Relaxed structures: NiSi2

Superlattices of NiSi2 and RuSi2 were built with (001) interfaces. Each has n planes of Ni and then n of Ru, and n was varied. Each stands free: its atoms and lattice relaxed, so the two kinds of layer share one in-plane lattice. The two pure crystals are given unstrained, in the same structure.

NiRuSi4 (P4/mmm), 1 + 1 superlattice, relaxed in PBEsol (VASP):
{"group": "P4/mmm", "cell": {"a": 3.844, "c": 5.636}, "sites": [["Ni", "1d", 0.5, 0.5, 0.5], ["Ru", "1a", 0, 0, 0], ["Si", "4i", 0, 0.5, 0.2635]]}
